Relaxed structures: NaC

In NaC, every C atom was replaced by Si or Ge. Each began in the structure of NaC, and the atoms and the lattice relaxed within its symmetry.

NaSi (I41/acd), relaxed in PBE (GPAW):
{"group": "I4_1/acd", "origin": 2, "cell": {"a": 8.503, "c": 14.216}, "sites": [["Na", "16e", 0.1612, 0, 0.25], ["Si", "16f", 0.089, 0.161, 0.625]]}

NaGe (I41/acd), relaxed in PBE (GPAW):
{"group": "I4_1/acd", "origin": 2, "cell": {"a": 8.64, "c": 14.243}, "sites": [["Ge", "16f", 0.0923, 0.1577, 0.625], ["Na", "16e", 0.1596, 0, 0.25]]}
